Ba3N (Cmme)

Ba3N was modelled from Ba3O (Cmme; itself a constructed crystal) by replacing O by N.

Structure relaxed by r2SCAN in our DFT code. Relaxed separately: the hybrid HSE06 (our DFT code), PBEsol (our DFT code) and the hybrid HSEsol+SOC (our DFT code).

Computing times, on virtual CPUs of a shared AMD EPYC server
Method | k-points | One run
r2SCAN (our DFT code) | 7×7×6 | 2 min on 1 CPU
r2SCAN (VASP) | 7×7×6 | not given
PBEsol (our DFT code) | 7×7×6 | 66 s on 1 CPU
SCAN+rVV10 (VASP) | 7×7×6 | not given
r2SCAN+D3(BJ) (our DFT code) | 7×7×6 | 58 s on 1 CPU
HSEsol+SOC (our DFT code) | 6×6×5 | 2.6 min on 16 CPUs
HSE06 (our DFT code) | 6×6×5 | 48 s on 8 CPUs
One run is the wall time to compute the 8-atom cell from scratch, at fixed geometry with those k-points, plus any analysis of its bands, orbitals and charges, which differs between methods.

The cell's proportions changed by 71% as it relaxed. A machine-learned potential finds that this structure, once disturbed, distorts and gains at least 56 meV per atom. HSE06 tends to make a metal's bands too wide and its moments too large, so a GGA is often nearer to measurement. HSEsol+SOC tends to make a metal's bands too wide and its moments too large, so a GGA is often nearer to measurement. HSEsol is HSE06's screened hybrid on PBEsol in place of PBE. The density of states is a broadened average over interpolated bands, and can be 20% or more from the value at the Fermi level itself.

data_Ba3N
_symmetry_space_group_name_H-M 'Cmme'
_symmetry_Int_Tables_number 67
_cell_length_a 7.04
_cell_length_b 23.099
_cell_length_c 4.352
_cell_angle_alpha 90
_cell_angle_beta 90
_cell_angle_gamma 90
loop_
_atom_site_label
_atom_site_fract_x
_atom_site_fract_y
_atom_site_fract_z
N1 0.25 0 0
Ba1 0 0.25 0.2654
Ba2 0 0.0642 0.74

At 0 K, PBEsol finds it unstable, with imaginary vibration at the zone centre (down to 41i cm⁻¹).

Formation energy (eV/atom): r2SCAN gives −0.314, HSE06 gives −0.195, PBEsol gives −0.280
Volume per atom (Å³): r2SCAN gives 44.23, HSE06 gives 47.04, PBEsol gives 39.52, HSEsol+SOC gives 41.95
Density of states at E_F (states/eV per atom): r2SCAN gives 1.03, HSE06 gives 0.84, PBEsol gives 1.10, HSEsol+SOC gives 0.87
Highest phonon at Γ (cm⁻¹): HSE06 gives 421, PBEsol gives 409

It has no band gap in r2SCAN. It has none in HSEsol+SOC or HSE06 either.

A sample of this composition has been made, with a cell that fits P63/mcm (quoted by Materials Cloud (n.d.)).